Relaxed structures: Hf20MoGe11

A second Mo atom was put on Ge sites at different distances from the first, in Mo-doped Hf5Ge3. All runs used one cell of 32 atoms, in which the atoms and the lattice relaxed.

Hf20MoGe11 (Amm2), relaxed in r2SCAN:
{"group": "Amm2", "cell": {"a": 11.138, "b": 13.791, "c": 7.965}, "sites": [["Ge", "2a", 0, 0, 0.6131], ["Ge", "4c", 0.266, 0, 0.3961], ["Ge", "4d", 0, 0.1952, 0.1948], ["Ge", "4e", 0.5, 0.1942, 0.1934], ["Ge", "8f", 0.2472, 0.1948, 0.8077], ["Hf", "2a", 0, 0, 0.2517], ["Hf", "2b", 0.5, 0, 0.2352], ["Hf", "4c", 0.2509, 0, 0.7509], ["Hf", "4d", 0, 0.1266, 0.8758], ["Hf", "4e", 0.5, 0.1196, 0.8698], ["Hf", "8f", 0.1246, 0.1643, 0.4997], ["Hf", "8f", 0.2442, 0.1244, 0.128], ["Hf", "8f", 0.3748, 0.1682, 0.5029], ["Mo", "2b", 0.5, 0, 0.585]]}

Hf20MoGe11 (Amm2), relaxed in PBEsol:
{"group": "Amm2", "cell": {"a": 11.035, "b": 13.709, "c": 7.909}, "sites": [["Ge", "2a", 0, 0, 0.612], ["Ge", "4c", 0.2644, 0, 0.3963], ["Ge", "4d", 0, 0.1957, 0.1954], ["Ge", "4e", 0.5, 0.1949, 0.1941], ["Ge", "8f", 0.2477, 0.1953, 0.8073], ["Hf", "2a", 0, 0, 0.251], ["Hf", "2b", 0.5, 0, 0.2317], ["Hf", "4c", 0.2503, 0, 0.752], ["Hf", "4d", 0, 0.1262, 0.8763], ["Hf", "4e", 0.5, 0.1195, 0.8706], ["Hf", "8f", 0.1249, 0.1644, 0.4998], ["Hf", "8f", 0.245, 0.1244, 0.1277], ["Hf", "8f", 0.3749, 0.1677, 0.5032], ["Mo", "2b", 0.5, 0, 0.5837]]}

Hf10MoGe5 (C2/m), close pair, relaxed in r2SCAN:
{"group": "C2/m", "cell": {"a": 7.947, "b": 13.872, "c": 11.209, "beta": 90.27}, "sites": [["Ge", "4i", 0.1018, 0.5, 0.1428], ["Ge", "8j", 0.1904, 0.1941, 0.6268], ["Ge", "8j", 0.1918, 0.195, 0.1202], ["Hf", "4g", 0, 0.3383, 0], ["Hf", "4h", 0, 0.3343, 0.5], ["Hf", "4i", 0.2426, 0, 0.6167], ["Hf", "4i", 0.2446, 0, 0.1237], ["Hf", "8j", 0.0017, 0.3308, 0.7516], ["Hf", "8j", 0.1283, 0.1247, 0.878], ["Hf", "8j", 0.1331, 0.1195, 0.3696], ["Mo", "4i", 0.0942, 0.5, 0.6259]]}

Hf10MoGe5 (C2/m), close pair, relaxed in PBEsol:
{"group": "C2/m", "cell": {"a": 7.889, "b": 13.788, "c": 11.098, "beta": 90.18}, "sites": [["Ge", "4i", 0.1014, 0.5, 0.1413], ["Ge", "8j", 0.1912, 0.1948, 0.6263], ["Ge", "8j", 0.1922, 0.1955, 0.1209], ["Hf", "4g", 0, 0.3381, 0], ["Hf", "4h", 0, 0.335, 0.5], ["Hf", "4i", 0.2404, 0, 0.6181], ["Hf", "4i", 0.2434, 0, 0.1223], ["Hf", "8j", 0.0019, 0.3312, 0.7514], ["Hf", "8j", 0.1283, 0.1247, 0.8776], ["Hf", "8j", 0.1324, 0.1194, 0.3701], ["Mo", "4i", 0.0936, 0.5, 0.6257]]}

Hf10MoGe5 (Pm), middle pair, relaxed in r2SCAN:
{"group": "Pm", "cell": {"a": 7.937, "b": 11.153, "c": 7.99, "beta": 119.78}, "sites": [["Ge", "1a", 0.6202, 0, 0], ["Ge", "1b", 0.387, 0.5, 0.3874], ["Ge", "1b", 0.6081, 0.5, 0], ["Ge", "1b", 0.9997, 0.5, 0.6127], ["Ge", "2c", 0.3879, 0.2579, 0], ["Ge", "2c", 0.6027, 0.2388, 0.6059], ["Ge", "2c", 0.9968, 0.2387, 0.3941], ["Hf", "1a", 0.0159, 0, 0.2435], ["Hf", "1a", 0.2447, 0, 0], ["Hf", "1a", 0.7721, 0, 0.756], ["Hf", "1b", 0.2486, 0.5, 0], ["Hf", "1b", 0.7453, 0.5, 0.7487], ["Hf", "1b", 0.9966, 0.5, 0.2513], ["Hf", "2c", 0.2477, 0.2514, 0.2502], ["Hf", "2c", 0.3324, 0.3764, 0.6644], ["Hf", "2c", 0.3338, 0.1262, 0.6759], ["Hf", "2c", 0.658, 0.1262, 0.3242], ["Hf", "2c", 0.668, 0.3764, 0.3357], ["Hf", "2c", 0.7527, 0.259, 0], ["Hf", "2c", 0.9976, 0.2514, 0.7499], ["Mo", "1a", 0.4094, 0, 0.4123], ["Mo", "1a", 0.9974, 0, 0.5874]]}

Hf10MoGe5 (Pm), middle pair, relaxed in PBEsol:
{"group": "Pm", "cell": {"a": 7.894, "b": 11.053, "c": 7.932, "beta": 119.84}, "sites": [["Ge", "1a", 0.6189, 0, 0], ["Ge", "1b", 0, 0.5, 0.6115], ["Ge", "1b", 0.3885, 0.5, 0.3885], ["Ge", "1b", 0.6073, 0.5, 0], ["Ge", "2c", 0.3891, 0.2573, 0], ["Ge", "2c", 0.6021, 0.2396, 0.6053], ["Ge", "2c", 0.9968, 0.2396, 0.3947], ["Hf", "1a", 0.0162, 0, 0.2433], ["Hf", "1a", 0.2446, 0, 0], ["Hf", "1a", 0.7727, 0, 0.7565], ["Hf", "1b", 0.2485, 0.5, 0], ["Hf", "1b", 0.7468, 0.5, 0.7498], ["Hf", "1b", 0.9969, 0.5, 0.2502], ["Hf", "2c", 0.2467, 0.2517, 0.2494], ["Hf", "2c", 0.3321, 0.376, 0.6639], ["Hf", "2c", 0.3332, 0.126, 0.6748], ["Hf", "2c", 0.6585, 0.126, 0.3253], ["Hf", "2c", 0.6683, 0.376, 0.3362], ["Hf", "2c", 0.7532, 0.2582, 0], ["Hf", "2c", 0.9974, 0.2517, 0.7506], ["Mo", "1a", 0.4089, 0, 0.413], ["Mo", "1a", 0.996, 0, 0.5869]]}

Hf10MoGe5 (Amm2), far pair, relaxed in r2SCAN:
{"group": "Amm2", "cell": {"a": 5.585, "b": 13.847, "c": 7.962}, "sites": [["Ge", "2a", 0, 0, 0.4003], ["Ge", "4d", 0, 0.1949, 0.81], ["Ge", "4e", 0.5, 0.1946, 0.1943], ["Hf", "2a", 0, 0, 0.7556], ["Hf", "2b", 0.5, 0, 0.2367], ["Hf", "4d", 0, 0.1242, 0.1296], ["Hf", "4e", 0.5, 0.1197, 0.8713], ["Hf", "8f", 0.2501, 0.166, 0.5029], ["Mo", "2b", 0.5, 0, 0.5855]]}

Hf10MoGe5 (Amm2), far pair, relaxed in PBEsol:
{"group": "Amm2", "cell": {"a": 5.532, "b": 13.772, "c": 7.898}, "sites": [["Ge", "2a", 0, 0, 0.4013], ["Ge", "4d", 0, 0.1954, 0.8094], ["Ge", "4e", 0.5, 0.1953, 0.1947], ["Hf", "2a", 0, 0, 0.7571], ["Hf", "2b", 0.5, 0, 0.2342], ["Hf", "4d", 0, 0.1239, 0.1294], ["Hf", "4e", 0.5, 0.1196, 0.8716], ["Hf", "8f", 0.2499, 0.1659, 0.5032], ["Mo", "2b", 0.5, 0, 0.5844]]}
